Crystal record: TlPbFBr2 (P4/mmm)

TlPbFBr2 was modelled from CsPbClBr2 (P4/mmm; itself made from CsPbBr3 by substitution) by replacing Cl by F, then replacing Cs by Tl.

Method
Structure relaxed by LDA in the program GPAW. Also run on that structure: the hybrid HSE06 (VASP) and PBE+rVV10L (VASP). Relaxed separately: the machine-learned potential PET-MAD-S 1.6.

Computing times, on virtual CPUs of a shared server
Method | k-points | One run
LDA (GPAW) | 4×4×5 | 60 s on 2 CPUs
PBE+rVV10L (VASP) | 4×4×5 | not given
HSE06 (VASP) | 2×2×3 | not given
PET-MAD-S 1.6 | n/a | under 1 s on 1 CPU
One run is the wall time to compute the 5-atom cell from scratch, at fixed geometry with those k-points, plus any analysis of its bands, orbitals and charges, which differs between methods.

A machine-learned potential finds that this structure, once disturbed, distorts and gains at least 39 meV per atom. Spin-orbit coupling is left out of the properties listed below, though the crystal holds Pb and Tl. The formation energy's elemental references include the Br2 molecule.

Structure
The crystal is tetragonal, P4/mmm (No. 123), with a = 5.827 Å, c = 4.539 Å. Its sites are F 1c (1/2, 1/2, 0); Br 2e (0, 1/2, 1/2); Tl 1a (0, 0, 0); Pb 1d (1/2, 1/2, 1/2). Tl has 8 Br at 3.69 Å; Pb has 4 Br at 2.91 and 2 F at 2.27 Å.

Properties
Property | Method and value
Band gap (eV) | LDA gives 0.19, HSE06 gives 1.11, PBE+rVV10L gives 0.30
Formation energy (eV/atom) | LDA gives −1.326, PET-MAD-S 1.6 gives −1.464
Volume per atom (Å³) | LDA gives 30.82, PET-MAD-S 1.6 gives 33.31
Bulk modulus (GPa) | PET-MAD-S 1.6 gives 27
Highest TO phonon at Γ (cm⁻¹) | LDA gives 276, PET-MAD-S 1.6 gives 241

In VASP, LDA gives a highest TO phonon at Γ of 300 cm⁻¹. mBJ in the program VASP has no result, as it failed a test of convergence.

Stability
At 0 K, LDA finds it unstable, with imaginary vibration at the zone centre (down to 90i cm⁻¹).